Relaxed structures: PtNi3Zn4

One point defect at a time was put into PtNi3Zn4: Ni vacancy (next to 2 Ni, 2 Pt and 8 Zn); H interstitial. The perfect cell has 32 atoms. Its lattice was held, and the atoms relaxed.

PtNi3Zn4 (Pmmm), relaxed in r2SCAN:
{"group": "Pmmm", "cell": {"a": 3.358, "b": 3.834, "c": 7.641}, "sites": [["Ni", "1a", 0, 0, 0], ["Ni", "2r", 0, 0.5, 0.242], ["Pt", "1c", 0, 0, 0.5], ["Zn", "1f", 0.5, 0.5, 0], ["Zn", "1h", 0.5, 0.5, 0.5], ["Zn", "2s", 0.5, 0, 0.238]]}

PtNi3Zn4 (Pmmm), relaxed in PBEsol:
{"group": "Pmmm", "cell": {"a": 3.365, "b": 3.812, "c": 7.59}, "sites": [["Ni", "1a", 0, 0, 0], ["Ni", "2r", 0, 0.5, 0.2422], ["Pt", "1c", 0, 0, 0.5], ["Zn", "1f", 0.5, 0.5, 0], ["Zn", "1h", 0.5, 0.5, 0.5], ["Zn", "2s", 0.5, 0, 0.2382]]}

A neutral Ni vacancy (next to 2 Ni, 2 Pt and 8 Zn) in PtNi3Zn4 (Pmmm), 32-atom cell, relaxed in r2SCAN:
{"group": "Fmm2", "cell": {"a": 7.668, "b": 13.432, "c": 15.282}, "sites": [["Ni", "4a", 0, 0, 0.3678], ["Ni", "4a", 0, 0, 0.629], ["Ni", "4a", 0, 0, 0.8736], ["Ni", "8b", 0.25, 0.25, 0.2475], ["Ni", "8c", 0, 0.249, 0.1293], ["Ni", "8c", 0, 0.2494, 0.3711], ["Ni", "8d", 0.2443, 0, 0.7529], ["Pt", "8b", 0.25, 0.25, 0.002], ["Pt", "8d", 0.2476, 0, 0.498], ["Zn", "8c", 0, 0.1224, 0.2482], ["Zn", "8c", 0, 0.1234, 0.0014], ["Zn", "8c", 0, 0.1256, 0.7503], ["Zn", "8c", 0, 0.1256, 0.5001], ["Zn", "16e", 0.2478, 0.1213, 0.1308], ["Zn", "16e", 0.2497, 0.1272, 0.8689]]}

A neutral Ni vacancy (next to 2 Ni, 2 Pt and 8 Zn) in PtNi3Zn4 (Pmmm), 32-atom cell, relaxed in PBEsol:
{"group": "Fmm2", "cell": {"a": 7.623, "b": 13.46, "c": 15.181}, "sites": [["Ni", "4a", 0, 0, 0.3683], ["Ni", "4a", 0, 0, 0.6289], ["Ni", "4a", 0, 0, 0.8736], ["Ni", "8b", 0.25, 0.25, 0.2475], ["Ni", "8c", 0, 0.2489, 0.1292], ["Ni", "8c", 0, 0.2495, 0.3712], ["Ni", "8d", 0.2441, 0, 0.7529], ["Pt", "8b", 0.25, 0.25, 0.0019], ["Pt", "8d", 0.2475, 0, 0.4979], ["Zn", "8c", 0, 0.1221, 0.2481], ["Zn", "8c", 0, 0.1233, 0.0017], ["Zn", "8c", 0, 0.1257, 0.5002], ["Zn", "8c", 0, 0.1257, 0.7502], ["Zn", "16e", 0.2476, 0.1213, 0.1307], ["Zn", "16e", 0.2497, 0.1272, 0.869]]}

A neutral H interstitial in PtNi3Zn4 (Pmmm), 32-atom cell, relaxed in r2SCAN:
{"group": "Fmm2", "cell": {"a": 7.668, "b": 13.432, "c": 15.282}, "sites": [["H", "4a", 0, 0, 0.3591], ["Ni", "4a", 0, 0, 0.2543], ["Ni", "4a", 0, 0, 0.7549], ["Ni", "8b", 0.25, 0.25, 0.1333], ["Ni", "8b", 0.25, 0.25, 0.3755], ["Ni", "8c", 0, 0.2487, 0.7525], ["Ni", "8d", 0.2444, 0, 0.3753], ["Ni", "8d", 0.2486, 0, 0.1334], ["Pt", "4a", 0, 0, 0.0028], ["Pt", "4a", 0, 0, 0.5063], ["Pt", "8c", 0, 0.2489, 0.0064], ["Zn", "8c", 0, 0.1242, 0.6354], ["Zn", "8c", 0, 0.1243, 0.1355], ["Zn", "8c", 0, 0.125, 0.8733], ["Zn", "8c", 0, 0.136, 0.3738], ["Zn", "16e", 0.2494, 0.1256, 0.754], ["Zn", "16e", 0.2496, 0.125, 0.5045]]}

A neutral H interstitial in PtNi3Zn4 (Pmmm), 32-atom cell, relaxed in PBEsol:
{"group": "Fmm2", "cell": {"a": 7.623, "b": 13.46, "c": 15.181}, "sites": [["H", "4a", 0, 0, 0.3621], ["Ni", "4a", 0, 0, 0.2545], ["Ni", "4a", 0, 0, 0.755], ["Ni", "8b", 0.25, 0.25, 0.1332], ["Ni", "8b", 0.25, 0.25, 0.3755], ["Ni", "8c", 0, 0.2486, 0.7523], ["Ni", "8d", 0.2451, 0, 0.3752], ["Ni", "8d", 0.2488, 0, 0.1332], ["Pt", "4a", 0, 0, 0.0028], ["Pt", "4a", 0, 0, 0.5057], ["Pt", "8c", 0, 0.2489, 0.0063], ["Zn", "8c", 0, 0.1241, 0.6352], ["Zn", "8c", 0, 0.1242, 0.1354], ["Zn", "8c", 0, 0.1251, 0.8733], ["Zn", "8c", 0, 0.1359, 0.3736], ["Zn", "16e", 0.2495, 0.1255, 0.7539], ["Zn", "16e", 0.2496, 0.1251, 0.5044]]}
